Triclinic Mg4HfTiO8 from first principles

Mg4HfTiO8 was modelled from Mg2ZrO4 (C2/m) by replacing 50% of the Zr by Ti in an ordered pattern, then replacing Zr by Hf.

r2SCAN: meta-GGA DFT (VASP), gave the structure
HSE06: hybrid DFT (VASP), at the r2SCAN geometry
PBEsol: plane-wave DFT (VASP), relaxed for itself

Computing times, on virtual CPUs of a shared Intel Xeon server
Method | k-points | One run
r2SCAN (VASP) | 5×5×5 | not given
r2SCAN (GPAW) | 5×5×5 | 11 min on 8 CPUs
PBEsol (VASP) | 5×5×5 | not given
r2SCAN-L (VASP) | 5×5×5 | not given
mBJ (VASP) | 5×5×5 | not given
HSE06 (VASP) | 3×3×3 | not given
HSE06+BSE (VASP) | 5×5×4 | not given
One run is the wall time to compute the 14-atom cell from scratch, at fixed geometry with those k-points, plus any analysis of its bands, orbitals and charges, which differs between methods. The time of a method with +BSE in its name includes its semilocal bands and screening, but not the run whose gap it borrows.

The crystal is triclinic (P-1). Its primitive cell in POSCAR format:
Mg4HfTiO8
1.0
-5.4661 -1.6039 0.0433
1.4718 3.2153 -4.8285
1.4778 -3.2203 -4.8301
O Mg Ti Hf
8 4 1 1
Direct
0.6812 0.7655 0.9303
0.6691 0.2599 0.4197
0.3188 0.2345 0.0697
0.3309 0.7401 0.5803
0.1024 0.6823 0.1158
0.0986 0.1635 0.6304
0.8976 0.3177 0.8842
0.9014 0.8365 0.3696
0.2927 0.5868 0.9415
0.2871 0.0824 0.437
0.7073 0.4132 0.0585
0.7129 0.9176 0.563
0 0 0
0 0.5 0.5

Hf has 6 O at 2.03 to 2.11 Å; Mg has 5 O at 1.95 to 2.29 Å; Ti has 6 O at 1.95 to 2.03 Å.

At 0 K, the machine-learned potential MACE-MPA-0 finds it unstable, with imaginary vibration at the zone centre (down to 112i cm⁻¹).

Property | r2SCAN | HSE06 | PBEsol
Band gap (eV) | 3.34 | 4.62 | 2.88
Formation energy (eV/atom) | −3.207 | n/a | −2.982
Volume per atom (Å³) | 12.11 | n/a | 12.12
Harmonic-mean hole mass (m_e) | 0.93 | n/a | 0.87

In r2SCAN the gap is direct; the valence edge is mainly O p; the conduction edge is mainly Ti d. Excitons were added by the Bethe-Salpeter equation (HSE06+BSE, in VASP), on PBEsol bands moved rigidly to the gap of HSE06. In tests, such excitons' binding energies lay up to 35% above those of published calculations. The ions are held still. In a polar crystal their screening weakens the real binding, at times severalfold if it is well under 1 eV. The equation's k-mesh and limited bands can put its refractive index 5% off, or 10% near the absorption edge. HSE06's gap is often 1 to 3 eV too narrow in a wide-gap crystal, and about 1 eV in a thin film, which puts the excitons too low by as much, and an index up to 15% too high. In HSE06+BSE, the lowest direct exciton's binding energy is 1.32 eV, the lowest bright exciton's energy is 3.81 eV and the mean refractive index at 589 nm is 1.99. The binding energy counts from the smallest direct gap, and that exciton is dark or weak.